Relaxed structures: La2Se3

In La2Se3, every La atom was replaced by Sc, Y, In or Sb. Each began in the structure of La2Se3, and the atoms and the lattice relaxed within its symmetry.

Y2Se3 (R-3m), relaxed in LDA (CP2K):
{"group": "R-3m", "cell": {"a": 4.028, "c": 28.245}, "sites": [["Se", "3a", 0, 0, 0], ["Se", "6c", 0, 0, 0.2198], ["Y", "6c", 0, 0, 0.3979]]}

Sb2Se3 (R-3m), relaxed in LDA (GPAW):
{"group": "R-3m", "cell": {"a": 3.988, "c": 27.529}, "sites": [["Sb", "6c", 0, 0, 0.4002], ["Se", "3a", 0, 0, 0], ["Se", "6c", 0, 0, 0.2102]]}

Y2Se3 (R-3m), held on the lattice of La2Se3, relaxed in PBE+D3(BJ) (VASP):
{"group": "R-3m", "cell": {"a": 4.421, "c": 28.268}, "sites": [["Se", "3a", 0, 0, 0], ["Se", "6c", 0, 0, 0.2285], ["Y", "6c", 0, 0, 0.3965]]}

Y2Se3 (R-3m), held on the lattice of La2Se3, relaxed in LDA (CP2K):
{"group": "R-3m", "cell": {"a": 4.364, "c": 28.493}, "sites": [["Se", "3a", 0, 0, 0], ["Se", "6c", 0, 0, 0.231], ["Y", "6c", 0, 0, 0.3948]]}
